Relaxed structures: AlB3PAs3

In AlB3PAs3, every P atom was replaced by N or Sb. Each began in the structure of AlB3PAs3, and the atoms and the lattice relaxed within its symmetry.

AlB3PAs3 (Pm), relaxed in AM05 (VASP):
{"group": "Pm", "cell": {"a": 5.769, "b": 3.436, "c": 6.137, "beta": 90.05}, "sites": [["Al", "1b", 0.1272, 0.5, 0.1633], ["As", "1a", 0.9785, 0, 0.3729], ["As", "1b", 0.537, 0.5, 0.1646], ["As", "1b", 0.99, 0.5, 0.8048], ["B", "1a", 0.1366, 0, 0.6677], ["B", "1a", 0.6216, 0, 0.3532], ["B", "1b", 0.6188, 0.5, 0.811], ["P", "1a", 0.4904, 0, 0.6626]]}

AlB3PAs3 (Pm), relaxed in HSE06 (our DFT code):
{"group": "Pm", "cell": {"a": 5.776, "b": 3.451, "c": 6.119, "beta": 90.06}, "sites": [["Al", "1b", 0.1266, 0.5, 0.1648], ["As", "1a", 0.9794, 0, 0.3709], ["As", "1b", 0.535, 0.5, 0.1648], ["As", "1b", 0.9907, 0.5, 0.8055], ["B", "1a", 0.1349, 0, 0.6675], ["B", "1a", 0.6229, 0, 0.3511], ["B", "1b", 0.6198, 0.5, 0.8125], ["P", "1a", 0.4907, 0, 0.6629]]}

AlB3NAs3 (Pm), unstable to distortion according to a learned potential, relaxed in PBEsol (our DFT code):
{"group": "Pm", "cell": {"a": 5.047, "b": 3.04, "c": 7.222, "beta": 91.24}, "sites": [["Al", "1b", 0.03, 0.5, 0.1442], ["As", "1a", 0.9956, 0, 0.4183], ["As", "1b", 0.0143, 0.5, 0.797], ["As", "1b", 0.5204, 0.5, 0.2353], ["B", "1a", 0.1976, 0, 0.6645], ["B", "1a", 0.5963, 0, 0.4294], ["B", "1b", 0.6427, 0.5, 0.6715], ["N", "1a", 0.5031, 0, 0.6399]]}

AlB3NAs3 (Pm), unstable to distortion according to a learned potential, relaxed in HSE06 (our DFT code):
{"group": "Pm", "cell": {"a": 5.066, "b": 3.052, "c": 7.169, "beta": 91.33}, "sites": [["Al", "1b", 0.0337, 0.5, 0.1465], ["As", "1a", 0.9926, 0, 0.4174], ["As", "1b", 0.0154, 0.5, 0.7975], ["As", "1b", 0.5216, 0.5, 0.2338], ["B", "1a", 0.1974, 0, 0.6635], ["B", "1a", 0.5953, 0, 0.4261], ["B", "1b", 0.6408, 0.5, 0.6756], ["N", "1a", 0.5031, 0, 0.6395]]}

AlB3SbAs3 (Pm), relaxed in PBEsol (our DFT code):
{"group": "Pm", "cell": {"a": 5.993, "b": 3.563, "c": 6.281, "beta": 90.09}, "sites": [["Al", "1b", 0.1366, 0.5, 0.1656], ["As", "1a", 0.9815, 0, 0.3622], ["As", "1b", 0.5404, 0.5, 0.1618], ["As", "1b", 0.983, 0.5, 0.8119], ["B", "1a", 0.1, 0, 0.667], ["B", "1a", 0.6369, 0, 0.3256], ["B", "1b", 0.6337, 0.5, 0.8398], ["Sb", "1a", 0.488, 0, 0.6661]]}

AlB3SbAs3 (Pm), relaxed in AM05 (VASP):
{"group": "Pm", "cell": {"a": 6.0, "b": 3.569, "c": 6.293, "beta": 90.09}, "sites": [["Al", "1b", 0.1364, 0.5, 0.1655], ["As", "1a", 0.9815, 0, 0.3621], ["As", "1b", 0.5403, 0.5, 0.1619], ["As", "1b", 0.9831, 0.5, 0.8118], ["B", "1a", 0.1, 0, 0.6671], ["B", "1a", 0.6367, 0, 0.3255], ["B", "1b", 0.6338, 0.5, 0.84], ["Sb", "1a", 0.4882, 0, 0.6661]]}

AlB3SbAs3 (Pm), relaxed in HSE06 (our DFT code):
{"group": "Pm", "cell": {"a": 5.998, "b": 3.571, "c": 6.289, "beta": 90.12}, "sites": [["Al", "1b", 0.1358, 0.5, 0.1658], ["As", "1a", 0.9819, 0, 0.3615], ["As", "1b", 0.5395, 0.5, 0.162], ["As", "1b", 0.9832, 0.5, 0.812], ["B", "1a", 0.1003, 0, 0.6666], ["B", "1a", 0.637, 0, 0.3259], ["B", "1b", 0.6334, 0.5, 0.8398], ["Sb", "1a", 0.4888, 0, 0.6663]]}
